Magnetic moments of Ba2MnOF6 (Cc)

The starting structure is that of Ba2TiOF6 (Cc), with Ti replaced by Mn.

Method
VASP relaxed the atoms and the lattice in PBE+U, with PBE PAW potentials (O, F, Mn_pv, Ba_sv_GW), a 520 eV cutoff, Gaussian smearing of 0.05 eV, U = 3.9 eV on Mn d and 4×4×4 k-points along the computed cell's own vectors. r2SCAN was run once at that geometry, with no U, from the same starting spins. The spins are collinear and spin–orbit coupling is left out, so no moment has an orbital part. An atom's moment is the part within a sphere round it, so the atoms' moments needn't add up to the cell's. In a test, such moments on V to Ni lay typically 0.2 to 0.4 μB from measured ordered moments. In a test, a search of spin orders like the one below ended with antiparallel spins for three in four known antiferromagnets, and with parallel ones for seven in eight ferromagnets.

Computing times, on virtual CPUs of a shared Intel Xeon server
Method | k-points | Work | Runs | Total CPU time
PBE+U (VASP) | 4×4×4 | 1 cell of 20 atoms, relaxed | 3 | 2.8 h
r2SCAN (VASP) | 4×4×4 | 1 cell of 20 atoms, fixed geometry | 1 | 2.9 h
A total includes any relaxation, mostly from another method's geometry, and further runs for band edges, spin states, other properties or references, whose cells and meshes can differ.

The PBE+U formation energy is against the pure elements, each relaxed by the same method but with no U on Mn. It includes the fitted corrections of Wang et al. (2021) that the Materials Project uses: −0.687 eV for each O, −0.462 eV for each F and −1.668 eV for each Mn. In a test on known compounds, such values lay typically 0.05 eV per atom from measured enthalpies, and over 0.18 in one case of ten. It doesn't show whether the crystal is stable against other compounds.

Results
Net spin moment of the 20-atom cell: PBE+U gives 6.00 μB, r2SCAN gives 5.99 μB
Formation energy: PBE+U gives −3.446 eV/atom
Volume: PBE+U gives 15.46 Å³ per atom

In PBE+U the state given has parallel spins, and a gap at the computed k-points. Its spins started with sizes of 5 μB on Mn. The crystal was first relaxed from a start with parallel spins, and one other pattern of signs was then tried at that geometry. The first state is the one given. The other had antiparallel spins that cancel, and lay 14 meV per atom of Mn above it. An order that wasn't tried may lie lower. The relaxation kept the symmetry of the atoms and their starting spins. Any distortions of under 0.02 Å were then averaged out.

Structure
The crystal is monoclinic (Cc). Its 20-atom cell in JSON:
{"lattice_angstrom": [[5.7319, -4.7104, 0.098], [5.7319, 4.7104, 0.098], [-4.2075, 0.0, 5.6533]], "species": ["O", "O", "F", "F", "F", "F", "F", "F", "F", "F", "F", "F", "F", "F", "Mn", "Mn", "Ba", "Ba", "Ba", "Ba"], "fractional": [[0.3954, 0.2566, 0.3568], [0.2566, 0.3954, 0.8568], [0.8491, 0.9269, 0.1107], [0.4178, 0.5939, 0.7481], [0.3922, 0.0646, 0.9464], [0.5946, 0.2468, 0.7667], [0.0561, 0.2424, 0.9812], [0.5585, 0.839, 0.2789], [0.839, 0.5585, 0.7789], [0.0646, 0.3922, 0.4464], [0.2468, 0.5946, 0.2667], [0.5939, 0.4178, 0.2481], [0.9269, 0.8491, 0.6107], [0.2424, 0.0561, 0.4812], [0.3234, 0.3282, 0.1058], [0.3282, 0.3234, 0.6058], [0.8267, 0.5829, 0.1591], [0.8272, 0.1792, 0.5034], [0.1792, 0.8272, 0.0034], [0.5829, 0.8267, 0.6591]]}

Spin moments in μB, in the same order of atoms:
PBE+U: −0.02 −0.02 0.00 −0.01 −0.01 −0.01 −0.01 0.00 0.00 −0.01 −0.01 −0.01 0.00 −0.01 3.02 3.02 0.00 0.00 0.00 0.00
r2SCAN: 0.09 0.09 0.00 0.00 0.01 0.00 0.00 0.00 0.00 0.01 0.00 0.00 0.00 0.00 2.81 2.81 0.00 0.00 0.00 0.00